NaTlIn2ICl3 (Pm)

This crystal was built from RbTlIn2I4 (P2/m) by replacing 75% of the I by Cl in an ordered pattern, then replacing Rb by Na.

Method
The geometry is from PBEsol (our DFT code, 420 eV cutoff) under symmetry constraints. Single-point runs followed with the hybrid HSE06 (VASP). Values from the machine-learned potential PET-OMat-S follow a separate relaxation.

Computing times, on virtual CPUs of a shared AMD EPYC server
Method | k-points | One run
PBEsol (our DFT code) | 3×5×3 | 35 s on 1 CPU
HSE06 (VASP) | 2×3×2 | not given
HSE12 (VASP) | 2×3×2 | not given
PET-OMat-S | n/a | under 1 s on 1 CPU
One run is the wall time to compute the 8-atom cell from scratch, at fixed geometry with those k-points, plus any analysis of its bands, orbitals and charges, which differs between methods.

An atom moved by 0.9 Å as the cell relaxed, so its bonds may not be those that it was built with. The cell's proportions changed by 46% as it relaxed. Spin-orbit coupling is left out of the properties listed below, though the crystal holds I and Tl. The formation energy's elemental references include the I2 molecule.

Properties
Property | PBEsol | HSE06 | PET-OMat-S
Band gap (eV) | 1.64 | 2.24 | n/a
Formation energy (eV/atom) | −1.008 | n/a | −1.131
Volume per atom (Å³) | 29.51 | n/a | 33.30
Bulk modulus (GPa) | 18 | n/a | 9

In PBEsol the gap is indirect; the valence edge is mainly In s and I p. r2SCAN in the program GPAW has no result, as its relaxation didn't settle in 14 steps. r2SCAN in our DFT code has no result, as it relaxes the parent to another structure.

Stability
At 0 K, PBEsol finds no imaginary vibration at the zone centre.

Structure
data_NaTlIn2ICl3
_symmetry_space_group_name_H-M 'Pm'
_symmetry_Int_Tables_number 6
_cell_length_a 6.567
_cell_length_b 4.38
_cell_length_c 8.62
_cell_angle_alpha 90
_cell_angle_beta 107.82
_cell_angle_gamma 90
loop_
_atom_site_label
_atom_site_fract_x
_atom_site_fract_y
_atom_site_fract_z
Na1 0.0656 0 0.0482
In1 0.5305 0.5 0.4437
In2 0.9465 0 0.571
Cl1 0.486 0 0.1877
Cl2 0.3999 0 0.665
I1 0.0208 0.5 0.3012
Cl3 0.0282 0.5 0.8478
Tl1 0.5225 0.5 0.9354